Computed properties of HfTiIrAl8 (I4/mmm)

HfTiIrAl8 was modelled from Hf2IrAl8 (P4/mmm) by replacing 50% of the Hf by Ti in an ordered pattern.

The geometry is from r2SCAN (our DFT code, 500 eV cutoff) under symmetry constraints. Values from the hybrid HSE06 (our DFT code) and PBEsol (VASP) follow a separate relaxation.

Computing times, on virtual CPUs of a shared AMD EPYC server
Method | k-points | One run
r2SCAN (our DFT code) | 6×6×6 | 1.7 min on 1 CPU
r2SCAN (VASP) | 6×6×6 | not given
PBEsol (VASP) | 6×6×6 | not given
TM (VASP) | 6×6×6 | not given
r2SCAN+D3(BJ)-ATM (our DFT code) | 6×6×6 | 67 s on 1 CPU
HSE06 (our DFT code) | 6×6×6 | 54 s on 16 CPUs
PBEsol+DMFT (w2dynamics) | 6×6×6 | not given
One run is the wall time to compute the 22-atom cell from scratch, at fixed geometry with those k-points, plus any analysis of its bands, orbitals and charges, which differs between methods. DMFT's k-points and times are for primitive cells, which can have fewer atoms, and one run covers its bands and all the iterations of its loop.

HSE06 tends to make a metal's bands too wide and its moments too large, so a GGA is often nearer to measurement. The density of states is a broadened average over interpolated bands, and can be 20% or more from the value at the Fermi level itself.

The crystal is tetragonal (I4/mmm). Its primitive cell in POSCAR format:
HfTiIrAl8
1.0
-4.1143 4.1143 0
-4.1143 -4.1143 0
4.1143 0 10.6617
Al Ti Hf Ir
16 2 2 2
Direct
0.5 0 0.5
0 0.5 0.5
0 0 0.5
0.5 0.5 0.5
0.1566 0.6566 0.3131
0.6566 0.1566 0.3131
0.3434 0.8434 0.6869
0.8434 0.3434 0.6869
0.3136 0.8164 0.13
0.8164 0.3136 0.13
0.6864 0.1836 0.87
0.1836 0.6864 0.87
0.8164 0.8164 0.13
0.3136 0.3136 0.13
0.1836 0.1836 0.87
0.6864 0.6864 0.87
0.158 0.158 0.3159
0.842 0.842 0.6841
0.6576 0.6576 0.3153
0.3424 0.3424 0.6847
0 0 0
0.5 0.5 0

At 0 K, the machine-learned potential PET-OMat-S finds no imaginary vibration at the zone centre. Its r2SCAN energy of mixing from Hf2IrAl8 and Ti2IrAl8 in the P4/mmm structure is +5 meV/atom.

Property | Method and value
Formation energy (eV/atom) | r2SCAN gives −0.534, HSE06 gives −0.550, PBEsol gives −0.478
Volume per atom (Å³) | r2SCAN gives 16.41, HSE06 gives 16.43, PBEsol gives 16.33
Density of states within 0.4 eV of E_F (states/eV per atom) | r2SCAN gives 0.39, HSE06 gives 0.33, PBEsol gives 0.43

It has no band gap in r2SCAN. It has none in HSE06 either. Dynamical mean-field theory (PBEsol+DMFT in w2dynamics; U = 3.7 eV and J = 0.57 eV on Ti d) describes the paramagnet at 600 K. Such results depend on U and J. The paramagnet is a Fermi liquid. It has a mass enhancement of 1.1 and no large unscreened d moment.